Relaxed structures: CeCoGeH

The outermost plane of Ce on both faces of a (100) film of CeCoGeH was replaced by Y, La or Sm. The film has 20 atoms in its cell. They relaxed, at the in-plane lattice that an earlier step gave it.

A (100) film of CeCoGeH, about 10 Å thick, relaxed in PBEsol:
20
Lattice="3.9621 0 0 0 7.2002 0 0 0 20.9242" pbc="T T F"
Ge 1.981 6.169 6.381
Ce 1.981 2.034 6.537
H 0 3.308 6.51
Co 0 0.031 6.827
H 1.981 3.579 8.312
Ce 0 4.891 8.304
Co 1.981 0.08 8.571
Ge 0 1.369 8.674
Ce 1.981 2.557 10.462
H 0 3.802 10.462
Ge 1.981 5.852 10.462
Co 0 7.139 10.462
Ge 0 1.369 12.25
Co 1.981 0.08 12.353
H 1.981 3.579 12.612
Ce 0 4.891 12.62
Co 0 0.031 14.097
Ce 1.981 2.034 14.388
H 0 3.308 14.414
Ge 1.981 6.169 14.543

A (100) film of CeCoGeH, about 10 Å thick, relaxed in r2SCAN:
20
Lattice="3.9621 0 0 0 7.2002 0 0 0 20.9242" pbc="T T F"
Ge 1.981 6.198 6.295
H 0 3.317 6.422
Ce 1.981 2.055 6.482
Co 0 0.038 6.752
H 1.981 3.583 8.295
Ce 0 4.898 8.275
Co 1.981 0.053 8.528
Ge 0 1.325 8.634
Ce 1.981 2.529 10.462
H 0 3.771 10.462
Ge 1.981 5.88 10.462
Co 0 7.152 10.462
Ge 0 1.325 12.291
Co 1.981 0.053 12.396
H 1.981 3.583 12.629
Ce 0 4.898 12.65
Co 0 0.038 14.172
Ce 1.981 2.055 14.442
H 0 3.317 14.502
Ge 1.981 6.198 14.63

A (100) film of CeCoGeH, about 10 Å thick, with Y for the outermost Ce, relaxed in PBEsol:
20
Lattice="3.9621 0 0 0 7.2002 0 0 0 21.161" pbc="T T F"
H 0 3.215 6.544
Ge 1.981 6.226 6.454
Y 1.981 2.121 6.761
Co 0 7.094 7.044
H 1.981 3.598 8.428
Ce 0 4.911 8.363
Co 1.981 0.085 8.713
Ge 0 1.361 8.794
Ce 1.981 2.579 10.58
H 0 3.853 10.58
Ge 1.981 5.864 10.58
Co 0 7.152 10.58
Co 1.981 0.085 12.448
Ge 0 1.361 12.367
H 1.981 3.598 12.733
Ce 0 4.911 12.798
Co 0 7.094 14.117
Y 1.981 2.121 14.4
H 0 3.215 14.617
Ge 1.981 6.226 14.707

A (100) film of CeCoGeH, about 10 Å thick, with Y for the outermost Ce, relaxed in r2SCAN:
20
Lattice="3.9621 0 0 0 7.2002 0 0 0 21.161" pbc="T T F"
H 0 3.208 6.446
Ge 1.981 6.258 6.374
Y 1.981 2.124 6.7
Co 0 7.101 6.973
Ce 0 4.92 8.317
H 1.981 3.6 8.389
Co 1.981 0.064 8.677
Ge 0 1.325 8.757
Ce 1.981 2.573 10.58
H 0 3.831 10.58
Ge 1.981 5.897 10.58
Co 0 7.169 10.58
Ge 0 1.325 12.404
Co 1.981 0.064 12.484
H 1.981 3.6 12.772
Ce 0 4.92 12.844
Co 0 7.101 14.188
Y 1.981 2.124 14.461
H 0 3.208 14.715
Ge 1.981 6.258 14.787

A (100) film of CeCoGeH, about 10 Å thick, with La for the outermost Ce, relaxed in PBEsol:
20
Lattice="3.9621 0 0 0 7.2002 0 0 0 21.161" pbc="T T F"
La 1.981 2.118 6.547
Ge 1.981 6.128 6.485
H 0 3.397 6.569
Co 0 7.087 7.004
Ce 0 4.898 8.4
H 1.981 3.592 8.47
Co 1.981 0.063 8.692
Ge 0 1.348 8.765
Ce 1.981 2.544 10.58
H 0 3.818 10.58
Ge 1.981 5.878 10.58
Co 0 7.163 10.58
Ge 0 1.348 12.396
Co 1.981 0.063 12.469
H 1.981 3.592 12.691
Ce 0 4.898 12.761
Co 0 7.087 14.157
La 1.981 2.118 14.614
H 0 3.397 14.592
Ge 1.981 6.128 14.676

A (100) film of CeCoGeH, about 10 Å thick, with La for the outermost Ce, relaxed in r2SCAN:
20
Lattice="3.9621 0 0 0 7.2002 0 0 0 21.161" pbc="T T F"
Ge 1.981 6.157 6.407
La 1.981 2.134 6.479
H 0 3.396 6.492
Co 0 7.098 6.928
Ce 0 4.9 8.363
H 1.981 3.597 8.452
Co 1.981 0.037 8.654
Ge 0 1.308 8.728
Ce 1.981 2.531 10.58
H 0 3.797 10.58
Ge 1.981 5.91 10.58
Co 0 7.175 10.58
Ge 0 1.308 12.433
Co 1.981 0.037 12.507
H 1.981 3.597 12.709
Ce 0 4.9 12.798
Co 0 7.098 14.233
La 1.981 2.134 14.682
H 0 3.396 14.669
Ge 1.981 6.157 14.754

A (100) film of CeCoGeH, about 10 Å thick, with Sm for the outermost Ce, spin-polarized, relaxed in PBEsol:
20
Lattice="3.9621 0 0 0 7.2002 0 0 0 21.161" pbc="T T F"
Ge 1.981 6.147 6.494
Sm 1.981 2.193 6.572
H 0 3.372 6.561
Co 0 7.021 7.073
Ce 0 4.866 8.382
H 1.981 3.593 8.488
Co 1.981 0.078 8.713
Ge 0 1.359 8.748
Ce 1.981 2.543 10.58
H 0 3.798 10.58
Ge 1.981 5.886 10.58
Co 0 7.185 10.58
Co 1.981 0.078 12.448
Ge 0 1.359 12.413
H 1.981 3.593 12.673
Ce 0 4.866 12.779
Co 0 7.021 14.088
Sm 1.981 2.193 14.589
H 0 3.372 14.6
Ge 1.981 6.147 14.667
